Crystal record: K2RuBr6 (Fm-3m)

The starting structure is a calculated one from the Materials Cloud three-dimensional crystals database, as copied in the data set Massive Atomic Diversity.

The geometry is from r2SCAN (our DFT code, 500 eV cutoff) under symmetry constraints. Values from PBEsol (our DFT code) and the machine-learned potential SevenNet-l3i5 follow a separate relaxation.

Computing times, on virtual CPUs of a shared AMD EPYC server
Method | k-points | One run
r2SCAN (our DFT code) | 6×6×6 | 49 s on 1 CPU
r2SCAN (VASP) | 6×6×6 | not given
PBEsol (our DFT code) | 6×6×6 | 34 s on 1 CPU
LAK (VASP) | 6×6×6 | not given
OFR2 (VASP) | 6×6×6 | not given
SevenNet-l3i5 | n/a | under 1 s on 1 CPU
PBEsol+DMFT (w2dynamics) | 6×6×6 | not given
One run is the wall time to compute the 9-atom cell from scratch, at fixed geometry with those k-points, plus any analysis of its bands, orbitals and charges, which differs between methods. DMFT's k-points and times are for primitive cells, which can have fewer atoms, and one run covers its bands and all the iterations of its loop.

r2SCAN often misses the gap of magnetic compounds like this one. The formation energy's elemental references include the Br2 molecule. Bulk K2RuBr6 was computed with parallel spins. At its relaxed geometry under PBEsol, the lower of two antiparallel starts ends within 15 meV per magnetic atom, so the true order is left open.

Property | r2SCAN | PBEsol | SevenNet-l3i5
Formation energy (eV/atom) | −1.247 | −1.087 | −1.054
Spin moment per atom (μB) | 0.22 | 0.22 | n/a
Volume per atom (Å³) | 30.58 | 29.16 | 32.49
Bulk modulus (GPa) | n/a | 16 | 12

It has no band gap in r2SCAN, and the states at the Fermi level are mainly Ru d and Br p. The hybrid HSE06 in our DFT code has no result, as its electronic state failed the program's own checks. The hybrid HISS in our DFT code has no result, as its electronic state failed the program's own checks. Dynamical mean-field theory (PBEsol+DMFT in w2dynamics; U = 4.8 eV and J = 0.62 eV on Ru d; a static U of 3 eV on Br p) describes the paramagnet at 600 K. Such results depend on U and J, and a gap is typically 0.6 eV off. The paramagnet is an insulator, whose states are 70% Ru d just below the gap and 77% just above. It has a gap of about 0.3 eV and unscreened d moments of up to 1.8 μB.

At 0 K, r2SCAN finds it unstable, with imaginary vibration at the zone centre (down to 116i cm⁻¹).

The crystal is cubic (Fm-3m). Its primitive cell in fractional coordinates:
a, b, c = 7.301, 7.301, 7.301 Å; α, β, γ = 60°, 60°, 60°
K 0.25 0.25 0.25
K 0.75 0.75 0.75
Br 0.759 0.241 0.241
Br 0.241 0.759 0.759
Br 0.241 0.759 0.241
Br 0.759 0.241 0.759
Br 0.241 0.241 0.759
Br 0.759 0.759 0.241
Ru 0 0 0